Crystal record: MgHgTe2 (Pmn21)

MgHgTe2 was modelled from MgCdTe2 (Pmn21) by replacing Cd by Hg.

r2SCAN: meta-GGA DFT (our DFT code), gave the structure
HSE06: hybrid DFT (our DFT code), at the r2SCAN geometry

Computing times, on virtual CPUs of a shared AMD EPYC server
Method | k-points | One run
r2SCAN (our DFT code) | 5×3×3 | 54 s on 1 CPU
TASK (GPAW) | 5×3×3 | not given
rSCAN (VASP) | 5×3×3 | not given
HISS (our DFT code) | 3×2×2 | 78 s on 1 CPU
HSE06 (our DFT code) | 3×2×2 | 77 s on 1 CPU
One run is the wall time to compute the 8-atom cell from scratch, at fixed geometry with those k-points, plus any analysis of its bands, orbitals and charges, which differs between methods.

Spin-orbit coupling is left out of the properties listed below, though the crystal holds Hg and Te. For the thermal conductivity, force constants were fitted to randomly displaced supercells, with k-meshes of their own, for the phonons' Boltzmann equation with three-phonon, four-phonon and isotope scattering. The crystal is perfect, ordered and at its 0 K volume, and conduction and scattering by electrons are left out. With r2SCAN or PBEsol, half of about 90 measured crystals came within a fifth and nine in ten within a factor of 2, not counting the softest and most anharmonic, for which no value is given. Heat that tunnels between modes is added, by Wigner's formula. A random alloy can conduct several times less than an ordered one, and tens of times less if its masses differ widely. A learned potential lacks long-range dipole forces, and is typically 10 to 25% from DFT.

{"space_group": "Pmn21 (No. 31)", "abc_angstrom": [4.625, 7.924, 7.562], "angles": [90, 90, 90], "sites": [["Mg", "2a", 0, 0.0802, 0.9997], ["Hg", "2a", 0, 0.4146, 0.5007], ["Te", "2a", 0, 0.0755, 0.6294], ["Te", "2a", 0, 0.4135, 0.1241]]}

Method | Band gap (eV) | Formation energy (eV/atom) | Volume per atom (Å³) | Mean lattice thermal conductivity at 300 K (W/(m K))
r2SCAN | 0.90 | −0.615 | 34.65 | 1.21
HSE06 | 1.29 | n/a | n/a | n/a

In r2SCAN the gap is direct; the valence edge is mainly Te p; the conduction edge is mainly Hg s and Te s. BLYP in the program VASP disagrees on the band gap, giving 0.24 eV. All-electron LDA in the program FLEUR disagrees on the band gap, giving 0.34 eV.

At 0 K, r2SCAN finds no imaginary vibration at the zone centre.